Crystal record: Co2AlSi3 (Pn-3m)

Co2AlSi3 was derived from CoSi2 (Fm-3m) by replacing 25% of the Si by Al in an ordered pattern.

The geometry is from r2SCAN (VASP, 450 eV cutoff) under symmetry constraints. Values from PBEsol (VASP) follow a separate relaxation.

Computing times, on virtual CPUs of a shared Intel Xeon server
Method | k-points | One run
r2SCAN (VASP) | 6×6×6 | 2.8 min on 1 CPU
PBEsol (VASP) | 6×6×6 | 46 s on 1 CPU
One run is the wall time to compute the 12-atom cell from scratch, at fixed geometry with those k-points, plus any analysis of its bands, orbitals and charges, which differs between methods.

The properties listed below are for a state with no moment on Co. The thermal expansion is from quasi-harmonic theory to first order, for the perfect crystal. Against 74 measured crystals, r2SCAN's mean coefficient was typically 10% off, and one time in ten 30% or more. PBEsol's was no worse, at 9% and 21%. The phonons were computed in supercells, with k-meshes of their own and a smearing of 0.3 eV. The learned potential's expansion is only a rough guide: typically 10% off PBEsol's, and at times a third or more. A metal's electrons add a small part, which the learned potential leaves out. The heat capacity is that of harmonic phonons and any free electrons at the static lattice, with the work of expansion. Against 65 measured crystals, the heat capacity in r2SCAN or PBEsol was typically 1.5% off, and one time in ten 5% or more.

The crystal is cubic, Pn-3m (No. 224, origin choice 1), with a = 5.382 Å. Its sites are Si 6d (0, 0, 1/2); Al 2a (0, 0, 0); Co 4b (1/4, 1/4, 1/4).

Property | r2SCAN | PBEsol
Formation energy (eV/atom) | −0.395 | −0.532
Volume per atom (Å³) | 12.99 | 12.98
Mean linear thermal expansion coefficient at 300 K (10⁻⁶/K) | 8.49 | 8.61
Heat capacity at constant pressure at 300 K (J/(K·mol of atoms)) | 22.0 | 22.1

It has no band gap in r2SCAN, and the states at the Fermi level are mainly Co d. The machine-learned potential PET-OMAD-S disagrees on the mean linear thermal expansion coefficient at 300 K, giving 14.71 × 10⁻⁶/K.

At 0 K, r2SCAN finds no imaginary vibration at the zone centre. Its r2SCAN energy of mixing from CoSi2 and CoAl2 in the Fm-3m structure is −25 meV/atom.